Relaxed structures: Cu2CdSnSe4

In Cu2CdSnSe4, one Se atom in 16 was replaced by S or Te. All runs used one cell of 32 atoms, in which the atoms and the lattice relaxed.

S substituting for Se in Cu2CdSnSe4 (I-42m), 1 in 16, relaxed in r2SCAN (VASP):
32
Lattice="5.8417 -5.8417 0.0056 -5.8424 -5.8424 0 -0.0059 -5.8365 -11.4211" pbc="T T T"
Cd -0.011 -11.674 -11.386
Sn -2.911 -8.774 -11.404
Se -1.537 -13.163 -9.793
Se -4.349 -10.2 -9.802
Se 1.478 -10.148 -9.793
Se -1.485 -7.336 -9.802
Cu -0.009 -14.59 -8.583
Cu 2.905 -11.676 -8.583
Cu -3.019 -11.749 -8.461
Cu 0.064 -8.665 -8.461
Se 1.423 -13.108 -7.316
Se -1.42 -10.264 -7.334
Se 4.416 -10.258 -7.331
S 1.396 -7.238 -7.272
Cd 2.882 -8.725 -5.777
Sn -0.005 -11.68 -5.712
Cd -2.915 -8.769 -5.722
Sn 0.014 -5.856 -5.747
Se 1.436 -10.244 -4.126
Se -1.406 -7.274 -4.124
Se 4.401 -7.279 -4.126
Se 1.432 -4.436 -4.124
Cu -2.913 -5.841 -2.88
Cu -0.002 -2.929 -2.88
Cu 0.012 -8.763 -2.847
Cu 2.921 -5.855 -2.847
Se -1.494 -10.19 -1.606
Se -4.344 -7.341 -1.629
Se 1.498 -7.341 -1.571
Se -1.487 -4.355 -1.609
Sn -2.924 -8.761 0
Cd -5.837 -5.848 -0.005

S substituting for Se in Cu2CdSnSe4 (I-42m), 1 in 16, relaxed in PBEsol (GPAW):
32
Lattice="5.7954 -5.7954 0.0053 -5.7972 -5.7972 0 -0.0062 -5.7911 -11.3489" pbc="T T T"
Cd -0.013 -11.582 -11.315
Sn -2.887 -8.707 -11.331
Se -1.518 -13.042 -9.72
Se -4.33 -10.132 -9.727
Se 1.448 -10.077 -9.72
Se -1.462 -7.265 -9.727
Cu -0.014 -14.472 -8.531
Cu 2.877 -11.581 -8.531
Cu -2.997 -11.653 -8.407
Cu 0.059 -8.597 -8.407
Se 1.424 -13.018 -7.281
Se -1.421 -10.173 -7.303
Se 4.367 -10.164 -7.299
S 1.397 -7.194 -7.234
Sn -0.005 -11.589 -5.674
Cd -2.891 -8.703 -5.688
Cd 2.858 -8.655 -5.742
Sn 0.012 -5.809 -5.71
Se 1.44 -10.152 -4.089
Se -1.407 -7.233 -4.085
Se 4.355 -7.237 -4.089
Se 1.436 -4.39 -4.085
Cu -2.889 -5.799 -2.863
Cu 0.001 -2.909 -2.863
Cu 0.015 -8.697 -2.828
Cu 2.9 -5.812 -2.828
Se -1.469 -10.125 -1.607
Se -4.322 -7.272 -1.631
Se 1.473 -7.271 -1.57
Se -1.464 -4.334 -1.612
Sn -2.901 -8.694 0
Cd -5.79 -5.804 -0.004

Te substituting for Se in Cu2CdSnSe4 (I-42m), 1 in 16, relaxed in r2SCAN (VASP):
32
Lattice="5.8877 -5.8877 -0.0094 -5.8811 -5.8811 0 0.0126 -5.8936 -11.5242" pbc="T T T"
Cd 5.89 -11.771 -11.519
Sn 2.959 -8.84 -11.526
Se -1.438 -13.3 -9.947
Se 1.538 -10.324 -9.947
Se -4.353 -10.248 -9.927
Se -1.514 -7.409 -9.927
Cu -2.831 -11.72 -8.757
Cu -0.042 -8.931 -8.757
Cu 0.028 -14.737 -8.63
Cu 2.975 -11.79 -8.63
Se 1.448 -13.21 -7.386
Se -1.428 -10.334 -7.374
Se 4.455 -10.336 -7.363
Te 1.483 -7.364 -7.434
Sn 0.015 -11.777 -5.771
Cd -2.937 -8.826 -5.759
Cd 3.01 -8.891 -5.656
Sn -0.029 -5.853 -5.7
Se 1.417 -10.358 -4.116
Se -1.467 -7.308 -4.118
Se 4.477 -7.298 -4.116
Se 1.427 -4.414 -4.118
Cu -0.017 -8.825 -2.895
Cu 2.944 -5.864 -2.895
Cu -2.957 -5.881 -2.844
Cu 0 -2.924 -2.844
Se 1.505 -7.386 -1.676
Se -1.506 -10.256 -1.617
Se -4.38 -7.383 -1.58
Se -1.522 -4.359 -1.618
Cd 0.007 -5.888 -0.061
Sn 2.92 -8.801 -0.04

Te substituting for Se in Cu2CdSnSe4 (I-42m), 1 in 16, relaxed in PBEsol (GPAW):
32
Lattice="5.8408 -5.8408 -0.0083 -5.8344 -5.8344 0 0.0114 -5.8458 -11.4441" pbc="T T T"
Cd 5.841 -11.675 -11.436
Sn 2.933 -8.768 -11.445
Se -1.413 -13.184 -9.864
Se 1.515 -10.256 -9.864
Se -4.331 -10.179 -9.843
Se -1.489 -7.337 -9.843
Cu -2.809 -11.629 -8.695
Cu -0.04 -8.86 -8.695
Cu 0.026 -14.621 -8.568
Cu 2.952 -11.695 -8.568
Te 1.479 -7.313 -7.393
Se 1.448 -13.116 -7.348
Se -1.43 -10.239 -7.331
Se 4.405 -10.239 -7.321
Sn 0.014 -11.683 -5.73
Cd -2.916 -8.753 -5.72
Sn -0.029 -5.805 -5.662
Cd 2.981 -8.816 -5.62
Se 1.418 -10.263 -4.075
Se -1.468 -7.264 -4.08
Se 4.428 -7.253 -4.075
Se 1.429 -4.366 -4.08
Cu -0.019 -8.755 -2.877
Cu 2.92 -5.815 -2.877
Cu -2.933 -5.836 -2.825
Cu 0.001 -2.901 -2.825
Se 1.481 -7.315 -1.678
Se -1.482 -10.187 -1.617
Se -4.359 -7.31 -1.58
Se -1.497 -4.338 -1.618
Cd 0.008 -5.842 -0.059
Sn 2.896 -8.731 -0.038
